Crystal record: CaCNAs (R3m)

The starting structure is that of CaCN2 (R-3m), with half of the N replaced by As in one ordered arrangement.

How was it computed?
We optimised the atoms and lattice with plane-wave PBEsol in VASP, keeping the symmetry. We then ran the hybrid HSEsol (our DFT code) on the result. For comparison we relaxed it with RPBE+SOC (our DFT code).

Computing times, on virtual CPUs of a shared Intel Xeon (Granite Rapids) server
Method | k-points | One run
PBEsol (VASP) | 9×9×9 | not given
RPBE+SOC (our DFT code) | 9×9×9 | 1.9 min on 2 CPUs
mBJ (VASP) | 9×9×9 | not given
HSEsol (our DFT code) | 5×5×5 | 1.9 min on 2 CPUs
One run is the wall time to compute the 4-atom cell from scratch, at fixed geometry with those k-points, plus any analysis of its bands, orbitals and charges, which differs between methods.

A machine-learned potential finds that this structure, once disturbed, distorts and gains at least 65 meV per atom. The HSEsol k-mesh misses a band edge, which was reached by a step of 0.30 eV along the PBEsol bands. The formation energy's elemental references include diamond-cubic C.

Where are the atoms?
{"space_group": "R3m (No. 160, hexagonal axes)", "abc_angstrom": [4.133, 4.133, 16.658], "angles": [90, 90, 120], "sites": [["C", "3a", 0, 0, 0.5179], ["N", "3a", 0, 0, 0.5915], ["Ca", "3a", 0, 0, 0.979], ["As", "3a", 0, 0, 0.4117]]}

Ca has 3 As at 2.90 and 3 N at 2.55 Å.

What is known of its stability?
At 0 K, PBEsol in our DFT code finds no imaginary vibration at the zone centre, though the machine-learned potential MACE-MPA-0 finds it unstable against strain.

What does the calculation predict?
Property | Method and value
Band gap (eV) | PBEsol gives 1.11, HSEsol gives 1.83, RPBE+SOC gives 1.69
Formation energy (eV/atom) | PBEsol gives −0.261
Volume per atom (Å³) | PBEsol gives 20.54, RPBE+SOC gives 23.75
Harmonic-mean electron mass (m_e) | PBEsol gives 1.387
Harmonic-mean hole mass (m_e) | PBEsol gives 0.36

In PBEsol the gap is indirect; the valence edge is mainly As p and N p; the conduction edge is mainly C p and Ca d.